Relaxed structures: TiF3

In TiF3, one Ti atom in 8 was replaced by Mn, Ru or Hf. All runs used one cell of 32 atoms, in which the atoms and the lattice relaxed.

Ru substituting for Ti in TiF3 (Pm-3m), 1 in 8, spin-polarized, relaxed in r2SCAN:
{"group": "Pm-3m", "cell": {"a": 7.838}, "sites": [["F", "6e", 0, 0, 0.26], ["F", "6f", 0.2488, 0.5, 0.5], ["F", "12h", 0, 0.2492, 0.5], ["Ru", "1a", 0, 0, 0], ["Ti", "1b", 0.5, 0.5, 0.5], ["Ti", "3c", 0, 0.5, 0.5], ["Ti", "3d", 0, 0, 0.5]]}

Ru substituting for Ti in TiF3 (Pm-3m), 1 in 8, spin-polarized, relaxed in PBEsol:
{"group": "Pm-3m", "cell": {"a": 7.8}, "sites": [["F", "6e", 0, 0, 0.2575], ["F", "6f", 0.2497, 0.5, 0.5], ["F", "12h", 0, 0.2497, 0.5], ["Ru", "1a", 0, 0, 0], ["Ti", "1b", 0.5, 0.5, 0.5], ["Ti", "3c", 0, 0.5, 0.5], ["Ti", "3d", 0, 0, 0.5]]}

Hf substituting for Ti in TiF3 (Pm-3m), 1 in 8, spin-polarized, relaxed in r2SCAN:
{"group": "Pm-3m", "cell": {"a": 7.923}, "sites": [["F", "6e", 0, 0, 0.2488], ["F", "6f", 0.2469, 0.5, 0.5], ["F", "12h", 0, 0.2488, 0.5], ["Hf", "1a", 0, 0, 0], ["Ti", "1b", 0.5, 0.5, 0.5], ["Ti", "3c", 0, 0.5, 0.5], ["Ti", "3d", 0, 0, 0.5]]}

Hf substituting for Ti in TiF3 (Pm-3m), 1 in 8, spin-polarized, relaxed in PBEsol:
{"group": "Pm-3m", "cell": {"a": 7.888}, "sites": [["F", "6e", 0, 0, 0.2504], ["F", "6f", 0.2498, 0.5, 0.5], ["F", "12h", 0, 0.2495, 0.5], ["Hf", "1a", 0, 0, 0], ["Ti", "1b", 0.5, 0.5, 0.5], ["Ti", "3c", 0, 0.5, 0.5], ["Ti", "3d", 0, 0, 0.5]]}
